Relaxed structures: ZnGeN2

The Zn and Ge atoms of ZnGeN2 were arranged in different patterns on the sites that they share. All patterns used one cell of 16 atoms with 8 of these sites, and the atoms and the lattice relaxed.

ZnGeN2 (Pmc21), relaxed in PBEsol (GPAW):
{"group": "Pmc2_1", "cell": {"a": 3.114, "b": 5.602, "c": 5.206}, "sites": [["Ge", "2a", 0, 0.3403, 0.5145], ["N", "2a", 0, 0.3523, 0.8744], ["N", "2b", 0.5, 0.1777, 0.4043], ["Zn", "2b", 0.5, 0.1658, 0.015]]}

ZnGeN2 (Pmn21), relaxed in PBEsol (GPAW):
{"group": "Pmn2_1", "cell": {"a": 3.167, "b": 5.635, "c": 5.183}, "sites": [["Ge", "2a", 0, 0.4044, 0.004], ["N", "2a", 0, 0.1007, 0.9022], ["N", "2a", 0, 0.4299, 0.378], ["Zn", "2a", 0, 0.073, 0.524]]}
